Computed properties of CaIn2Te4 (I4/m)

The starting structure is a calculated one from the Alexandria database (agm002141500).

The geometry is from HSE06 (our DFT code, 420 eV cutoff) under symmetry constraints. Values from r2SCAN (our DFT code), the machine-learned potential PET-OMAD-S and mBEEF (VASP) follow a separate relaxation.

Computing times, on virtual CPUs of a shared AMD EPYC server
Method | k-points | One run
HSE06 (our DFT code) | 5×5×5 | 62 s on 4 CPUs
r2SCAN (our DFT code) | 5×5×5 | 61 s on 1 CPU
mBEEF (VASP) | 5×5×5 | not given
MS2 (GPAW) | 5×5×5 | not given
M08-HX (VASP) | 3×3×3 | not given
PET-OMAD-S | n/a | under 1 s on 1 CPU
One run is the wall time to compute the 7-atom cell from scratch, at fixed geometry with those k-points, plus any analysis of its bands, orbitals and charges, which differs between methods.

Spin-orbit coupling is left out of the properties listed below, though the crystal holds Te. mBEEF is a meta-GGA that was fitted to molecules, solids and adsorption together. mBEEF typically makes a semiconductor's gap 0.5 eV too narrow.

The crystal is tetragonal, I4/m (No. 87), with a = 8.543 Å, c = 7.261 Å. Its sites are Ca 2a (0, 0, 0); In 4d (0, 1/2, 1/4); Te 8h (0.180, 0.323, 0). Ca has 4 Te at 3.16 Å; In has 4 Te at 2.82 Å.

Property | Method and value
Band gap (eV) | HSE06 gives 1.84, r2SCAN gives 1.44, mBEEF gives 1.62
Formation energy (eV/atom) | HSE06 gives −0.765, r2SCAN gives −0.789, PET-OMAD-S gives −0.580, mBEEF gives −0.736
Volume per atom (Å³) | HSE06 gives 37.85, r2SCAN gives 37.86, PET-OMAD-S gives 34.71, mBEEF gives 39.77
Bulk modulus (GPa) | PET-OMAD-S gives 19
Harmonic-mean electron mass (m_e) | r2SCAN gives 0.314, mBEEF gives 0.364
Harmonic-mean hole mass (m_e) | r2SCAN gives 0.35, mBEEF gives 0.61
Shear modulus (GPa) | PET-OMAD-S gives 9
Debye temperature from elasticity (K) | PET-OMAD-S gives 134

In HSE06 the gap is indirect. M08-HX typically makes a semiconductor's gap 2.1 eV too wide. The hybrid M08-HX in the program VASP disagrees on the band gap, giving 3.85 eV. LDA in the program GPAW disagrees on the band gap, giving 0.76 eV.

At 0 K, HSE06 finds it unstable, with imaginary vibration at the zone centre (down to 27i cm⁻¹).